Relaxed structures: Zr2AlN

The amount of O in Zr2AlN was varied, by putting it in place of one N atom in cells of 32 and 16 atoms. In each cell the atoms and the lattice relaxed.

O substituting for N in Zr2AlN (P63/mmc), 12.5% O, relaxed in PBE (Quantum ESPRESSO):
{"group": "P-3m1", "cell": {"a": 6.5, "c": 14.4}, "sites": [["Al", "2d", "1/3", "2/3", 0.25], ["Al", "6i", 0.1665, 0.333, 0.75], ["N", "1a", 0, 0, 0], ["N", "3e", 0, 0.5, 0], ["N", "3f", 0, 0.5, 0.5], ["O", "1b", 0, 0, 0.5], ["Zr", "2d", "1/3", "2/3", 0.5886], ["Zr", "2d", "1/3", "2/3", 0.9116], ["Zr", "6i", 0.1666, 0.3332, 0.0886], ["Zr", "6i", 0.1691, 0.3382, 0.4101]]}

O substituting for N in Zr2AlN (P63/mmc), 25% O, relaxed in PBE (Quantum ESPRESSO):
16
Lattice="3.2341 0 0 -1.6171 2.8008 0 0 0 29.0233" pbc="T T T"
Zr 0 1.867 1.261
Al 1.617 0.934 3.601
Zr 0 1.867 5.873
O 0 0 7.256
Zr 1.617 0.934 8.639
Al 0 1.867 10.91
Zr 1.617 0.934 13.251
N 0 0 14.529
Zr 0 1.867 15.81
Al 1.617 0.934 18.148
Zr 0 1.867 20.487
N 0 0 21.767
Zr 1.617 0.934 23.048
Al 0 1.867 25.387
Zr 1.617 0.934 27.725
N 0 0 29.005
